Th4PNAs2O2 (Pm)

Th4PNAs2O2 was derived from Th2NAsO (P3m1) by rearranging the N and O atoms into a pattern of space group P2/m, then replacing 50% of the N by P in an ordered pattern.

We optimised the atoms and lattice with plane-wave PBEsol in our DFT code, keeping the symmetry. We then ran the hybrid HSE06 (our DFT code) and TASK (VASP) on the result.

Computing times, on virtual CPUs of a shared AMD EPYC server
Method | k-points | One run
PBEsol (our DFT code) | 4×7×4 | 63 s on 1 CPU
TASK (VASP) | 4×7×4 | not given
r2SCAN (VASP) | 4×7×4 | not given
r2SCANh (our DFT code) | 2×4×2 | 1.9 min on 1 CPU
HSE06 (our DFT code) | 3×4×3 | 3.3 min on 1 CPU
One run is the wall time to compute the 10-atom cell from scratch, at fixed geometry with those k-points, plus any analysis of its bands, orbitals and charges, which differs between methods. Semilocal runs correct the energies, forces and stresses of HSE06 (our DFT code) for a coarse k-mesh, and a single run's time leaves them out.

A machine-learned potential finds that this structure, once disturbed, distorts and gains at least 27 meV per atom. Spin-orbit coupling is left out of the properties listed below, though the crystal holds Th. The formation energy's elemental references include orthorhombic P. TASK is a meta-GGA for band gaps, whose exchange depends strongly on the kinetic energy density, with LDA correlation. The HSE06 k-mesh is coarse, which can put its gap about 0.1 eV off. A review of the runs doubts the harmonic-mean electron mass, band gap, formation energy and volume per atom from r2SCAN (VASP), as this method may have relaxed the cell to another structure than the given one.

The crystal is monoclinic, Pm (No. 6), with a = 6.911 Å, b = 4.175 Å, c = 7.315 Å, β = 90.1°. Its sites are P 1b (0.073, 1/2, 0.326); O 1a (0.082, 0, 0.836), 1a (0.335, 0, 0.525); N 1b (0.332, 1/2, 0.982); As 1a (0.710, 0, 0.162), 1b (0.706, 1/2, 0.669); Th 1b (0.997, 1/2, 0.974), 1a (0.986, 0, 0.530), 1b (0.459, 1/2, 0.322), 1a (0.431, 0, 0.840).

At 0 K, PBEsol finds it unstable, with imaginary vibration at the zone centre (down to 35i cm⁻¹).

Band gap (eV): PBEsol gives 0.60, HSE06 gives 1.25, TASK gives 1.35
Formation energy (eV/atom): PBEsol gives −2.027
Volume per atom (Å³): PBEsol gives 21.11
Harmonic-mean electron mass (m_e): PBEsol gives 0.663, HSE06 gives 0.584, TASK gives 0.714

In PBEsol the gap is indirect. r2SCAN in the program VASP disagrees on the volume per atom, giving 22.63 Å³. The machine-learned potential SevenNet-l3i5 has no result, as it relaxes the crystal to another structure.